Relaxed structures: HfZr2Ti5N8

The amount of O in HfZr2Ti5N8 was varied, by putting it in place of one N atom (site 6 of 8) in cells of 48 and 16 atoms. In each cell the atoms and the lattice relaxed.

HfZr2Ti5N8 (R3m), relaxed in PBEsol:
{"group": "R3m", "cell": {"a": 3.07, "c": 59.95}, "sites": [["Hf", "3a", 0, 0, 0.6235], ["N", "3a", 0, 0, 0.0643], ["N", "3a", 0, 0, 0.1888], ["N", "3a", 0, 0, 0.3121], ["N", "3a", 0, 0, 0.4369], ["N", "3a", 0, 0, 0.5617], ["N", "3a", 0, 0, 0.6851], ["N", "3a", 0, 0, 0.8161], ["N", "3a", 0, 0, 0.9349], ["Ti", "3a", 0, 0, 0.2479], ["Ti", "3a", 0, 0, 0.5023], ["Ti", "3a", 0, 0, 0.7506], ["Ti", "3a", 0, 0, 0.8754], ["Ti", "3a", 0, 0, 0.9991], ["Zr", "3a", 0, 0, 0.1265], ["Zr", "3a", 0, 0, 0.3747]]}

HfZr2Ti5N8 (R3m), relaxed in HSE06:
{"group": "R3m", "cell": {"a": 3.071, "c": 60.168}, "sites": [["Hf", "3a", 0, 0, 0.6236], ["N", "3a", 0, 0, 0.0643], ["N", "3a", 0, 0, 0.1888], ["N", "3a", 0, 0, 0.3122], ["N", "3a", 0, 0, 0.4368], ["N", "3a", 0, 0, 0.5617], ["N", "3a", 0, 0, 0.6852], ["N", "3a", 0, 0, 0.8162], ["N", "3a", 0, 0, 0.9349], ["Ti", "3a", 0, 0, 0.2478], ["Ti", "3a", 0, 0, 0.5021], ["Ti", "3a", 0, 0, 0.7506], ["Ti", "3a", 0, 0, 0.8754], ["Ti", "3a", 0, 0, 0.9992], ["Zr", "3a", 0, 0, 0.1264], ["Zr", "3a", 0, 0, 0.3747]]}

HfZr2Ti5N8 (R3m), relaxed in HISS:
{"group": "R3m", "cell": {"a": 3.063, "c": 60.008}, "sites": [["Hf", "3a", 0, 0, 0.3764], ["N", "3a", 0, 0, 0.0651], ["N", "3a", 0, 0, 0.1837], ["N", "3a", 0, 0, 0.3149], ["N", "3a", 0, 0, 0.4383], ["N", "3a", 0, 0, 0.5632], ["N", "3a", 0, 0, 0.6879], ["N", "3a", 0, 0, 0.8112], ["N", "3a", 0, 0, 0.9356], ["Ti", "3a", 0, 0, 0.0008], ["Ti", "3a", 0, 0, 0.1245], ["Ti", "3a", 0, 0, 0.2493], ["Ti", "3a", 0, 0, 0.4978], ["Ti", "3a", 0, 0, 0.7522], ["Zr", "3a", 0, 0, 0.6253], ["Zr", "3a", 0, 0, 0.8735]]}

O substituting for N (site 6 of 8) in HfZr2Ti5N8 (R3m), 4.17% O, relaxed in r2SCAN:
48
Lattice="-4.6381 -2.6778 0.0006 4.6377 -2.6772 -0.0003 1.5441 0.8915 20.1577" pbc="T T T"
Ti -1.548 -2.695 0.062
Ti 1.562 -2.668 0.061
Ti 4.622 -2.67 0.062
N -3.091 -1.786 1.3
N 0 -1.784 1.3
N 3.091 -1.785 1.307
Hf -0.001 -3.571 2.608
Hf 3.092 -3.568 2.611
Hf 1.548 -0.893 2.611
N -1.546 -2.678 3.923
N 1.546 -2.677 3.923
N 0 0 3.923
Ti -3.091 -1.786 5.164
Ti 0 -1.784 5.164
Ti 3.089 -1.787 5.172
N 0 -3.57 6.339
N -1.547 -0.894 6.344
N 1.545 -0.892 6.343
Ti -1.543 -2.677 7.527
Ti 1.542 -2.679 7.53
Ti 0.002 0.002 7.527
N 1.541 -4.461 8.734
N -0.001 -1.79 8.734
N 3.095 -1.783 8.731
Ti 3.089 -3.57 9.927
Ti 1.544 -0.894 9.927
Ti -0.004 -3.572 9.962
N -1.539 -2.684 11.12
N 1.538 -2.682 11.119
N 4.635 -2.668 11.12
Zr -3.05 -1.81 12.476
Zr 3.047 -1.81 12.477
Zr 0 -1.736 12.476
O -0.002 -3.571 13.865
N -1.547 -0.894 13.889
N 1.544 -0.893 13.889
Ti -1.668 -2.609 15.12
Ti 1.665 -2.609 15.12
Ti -0.002 -0.14 15.12
N 1.537 -4.46 16.264
N -0.002 -1.794 16.264
N 3.097 -1.782 16.264
Zr -0.001 -3.57 17.604
Zr -1.548 -0.893 17.704
Zr 1.544 -0.894 17.703
N -1.534 -2.686 19.048
N 4.636 -2.663 19.048
N 1.531 -2.686 19.05

O substituting for N (site 6 of 8) in HfZr2Ti5N8 (R3m), 4.17% O, relaxed in PBEsol:
48
Lattice="-4.6042 -2.6582 0.0009 4.6038 -2.6575 -0.0005 1.5317 0.8843 20.0249" pbc="T T T"
Ti -1.536 -2.669 0.063
Ti 1.545 -2.652 0.061
Ti 4.593 -2.653 0.062
N -3.069 -1.773 1.278
N 0 -1.771 1.278
N 3.068 -1.772 1.283
Hf -0.001 -3.544 2.592
Hf 3.069 -3.542 2.595
Hf 1.536 -0.887 2.595
N -1.535 -2.659 3.914
N 1.535 -2.658 3.914
N 4.603 -2.657 3.913
Ti -3.069 -1.773 5.131
Ti -0.001 -1.771 5.13
Ti 3.067 -1.773 5.137
N -0.001 -3.544 6.302
N -1.536 -0.887 6.306
N 1.533 -0.886 6.305
Ti -1.534 -2.657 7.483
Ti 1.532 -2.659 7.484
Ti 0.002 0 7.482
N 1.529 -4.428 8.678
N -0.002 -1.777 8.678
N 3.072 -1.77 8.674
Ti -0.004 -3.546 9.888
Ti -1.537 -0.887 9.865
Ti 1.532 -0.887 9.864
N -1.532 -2.663 11.043
N 1.529 -2.661 11.041
N 4.601 -2.653 11.042
Zr -3.037 -1.793 12.396
Zr 3.033 -1.793 12.396
Zr -0.002 -1.733 12.396
O -0.002 -3.545 13.791
N -1.537 -0.887 13.797
N 1.533 -0.887 13.796
Ti -1.647 -2.596 15.016
Ti 1.642 -2.595 15.014
Ti -0.003 -0.128 15.015
N 1.523 -4.426 16.153
N -0.003 -1.784 16.153
N 3.076 -1.768 16.153
Zr -0.002 -3.545 17.497
Zr -1.538 -0.887 17.576
Zr 1.532 -0.888 17.575
N -1.526 -2.666 18.922
N 1.521 -2.666 18.924
N 4.601 -2.646 18.921

O substituting for N (site 6 of 8) in HfZr2Ti5N8 (R3m), 4.17% O, relaxed in HSE06:
48
Lattice="-4.6134 -2.6635 0.0007 4.6125 -2.662 -0.0004 1.5354 0.8865 20.0638" pbc="T T T"
Ti -1.538 -2.699 0.057
Ti 1.569 -2.644 0.056
Ti 4.582 -2.644 0.056
N -3.075 -1.776 1.28
N 0 -1.774 1.279
N 3.074 -1.775 1.292
Hf -0.005 -3.553 2.599
Hf 3.075 -3.544 2.601
Hf 1.542 -0.89 2.601
N -1.539 -2.661 3.923
N 1.537 -2.663 3.922
N 0.001 -0.001 3.922
Ti -3.073 -1.778 5.145
Ti -0.001 -1.772 5.144
Ti 3.072 -1.776 5.16
N 0 -3.55 6.314
N -1.538 -0.891 6.322
N 1.535 -0.886 6.322
Ti -1.533 -2.662 7.496
Ti 1.53 -2.667 7.492
Ti 4.616 -2.659 7.495
N 1.529 -4.435 8.697
N -0.002 -1.783 8.697
N 3.081 -1.771 8.69
Ti -0.005 -3.553 9.926
Ti 3.068 -3.548 9.878
Ti 1.536 -0.895 9.878
N -1.53 -2.673 11.063
N 1.529 -2.667 11.059
N 4.608 -2.65 11.062
Zr -3.03 -1.8 12.415
Zr 3.026 -1.803 12.42
Zr 0.001 -1.723 12.415
O -0.003 -3.552 13.799
N -1.538 -0.891 13.823
N 1.535 -0.887 13.822
Ti -1.672 -2.587 15.045
Ti 1.665 -2.589 15.047
Ti -0.001 -0.153 15.045
N 1.533 -4.439 16.181
N -0.003 -1.778 16.181
N 3.075 -1.774 16.18
Zr -0.001 -3.551 17.497
Zr 3.072 -3.551 17.632
Zr 1.536 -0.889 17.632
N -1.521 -2.675 18.96
N 1.517 -2.674 18.962
N 4.611 -2.641 18.96

O substituting for N (site 6 of 8) in HfZr2Ti5N8 (R3m), 4.17% O, relaxed in HISS (doubtful: the cells may differ in a second way, such as a distortion that only some of them made, so their differences needn't come from the stated change):
48
Lattice="-4.6146 -2.6642 -0.0038 4.6142 -2.6635 0.0019 1.5505 0.8952 19.9996" pbc="T T T"
Ti -1.542 -2.729 0.029
Ti 4.556 -2.634 0.033
Ti 1.599 -2.628 0.051
N 1.54 -4.432 1.278
N 0.007 -1.778 1.278
N 3.071 -1.779 1.303
Hf -0.021 -3.564 2.59
Hf -1.521 -0.889 2.59
Hf 1.546 -0.873 2.592
N -1.536 -2.661 3.872
N 1.537 -2.664 3.89
N 0.004 0 3.873
Ti -3.071 -1.865 5.12
Ti -0.074 -1.726 5.121
Ti 3.156 -1.729 5.14
N -0.02 -3.563 6.299
N -1.519 -0.9 6.304
N 1.537 -0.865 6.306
Ti 1.532 -2.667 7.289
Ti -1.541 -2.656 7.58
Ti 0.006 -0.007 7.582
N 1.531 -4.422 8.666
N 0.012 -1.791 8.666
N 3.075 -1.777 8.667
Ti 2.993 -3.513 9.837
Ti 1.53 -0.979 9.837
Ti 0.089 -3.5 9.877
N -1.517 -2.663 11.056
N 1.528 -2.67 11.086
N 4.626 -2.646 11.06
Zr -3.006 -1.788 12.39
Zr 3.015 -1.811 12.391
Zr 0.025 -1.709 12.392
O -0.001 -3.552 13.735
N -1.518 -0.884 13.76
N 1.552 -0.872 13.762
Ti -1.666 -2.577 14.987
Ti 1.699 -2.571 14.989
Ti 0.011 -0.154 14.989
N -3.054 -1.773 16.136
N 0.014 -1.758 16.138
N 3.082 -1.772 16.138
Zr 0.009 -3.546 17.402
Zr 3.089 -3.543 17.602
Zr 1.552 -0.88 17.602
N -1.498 -2.673 18.885
N 1.525 -2.671 18.886
N 4.626 -2.624 18.889

O substituting for N (site 6 of 8) in HfZr2Ti5N8 (R3m), 12.5% O, relaxed in r2SCAN:
16
Lattice="1.5424 2.6716 0 -1.5424 2.6716 0 0 -1.781 20.2582" pbc="T T T"
Ti 0 0 0.092
N 0 3.562 1.31
Hf 0 1.781 2.617
N 0 0 3.938
Ti 0 3.562 5.202
N 0 1.781 6.364
Ti 0 0 7.53
N 0 3.562 8.755
Ti 0 1.781 9.995
N 0 0 11.119
Zr 0 3.562 12.464
O 0 1.781 13.973
Ti 0 0 15.309
N 0 3.562 16.353
Zr 0 1.781 17.754
N 0 0 19.16

O substituting for N (site 6 of 8) in HfZr2Ti5N8 (R3m), 12.5% O, relaxed in PBEsol:
16
Lattice="1.532 2.6536 0 -1.532 2.6536 0 0 -1.7691 20.1003" pbc="T T T"
Ti 0 0 0.086
N 0 3.538 1.285
Hf 0 1.769 2.599
N 0 0 3.925
Ti 0 3.538 5.158
N 0 1.769 6.32
Ti 0 0 7.483
N 0 3.538 8.693
Ti 0 1.769 9.913
N 0 0 11.045
Zr 0 3.538 12.379
O 0 1.769 13.861
Ti 0 0 15.169
N 0 3.538 16.221
Zr 0 1.769 17.612
N 0 0 19.005

O substituting for N (site 6 of 8) in HfZr2Ti5N8 (R3m), 12.5% O, relaxed in HSE06:
16
Lattice="1.5326 2.6546 0 -1.5326 2.6546 0 0 -1.7697 20.1971" pbc="T T T"
Ti 0 0 0.097
N 0 3.539 1.289
Hf 0 1.77 2.606
N 0 0 3.941
Ti 0 3.539 5.194
N 0 1.77 6.348
Ti 0 0 7.498
N 0 3.539 8.729
Ti 0 1.77 9.974
N 0 0 11.068
Zr 0 3.539 12.42
O 0 1.77 13.945
Ti 0 0 15.273
N 0 3.539 16.299
Zr 0 1.77 17.694
N 0 0 19.104

O substituting for N (site 6 of 8) in HfZr2Ti5N8 (R3m), 12.5% O, relaxed in HISS:
16
Lattice="1.5282 2.6469 0 -1.5282 2.6469 0 0 -1.7646 20.1528" pbc="T T T"
Ti 0 0 0.101
N 0 3.529 1.289
Hf 0 1.765 2.601
N 0 0 3.932
Ti 0 3.529 5.187
N 0 1.765 6.334
Ti 0 0 7.475
N 0 3.529 8.706
Ti 0 1.765 9.951
N 0 0 11.029
Zr 0 3.529 12.39
O 0 1.765 13.92
Ti 0 0 15.246
N 0 3.529 16.261
Zr 0 1.765 17.657
N 0 0 19.068
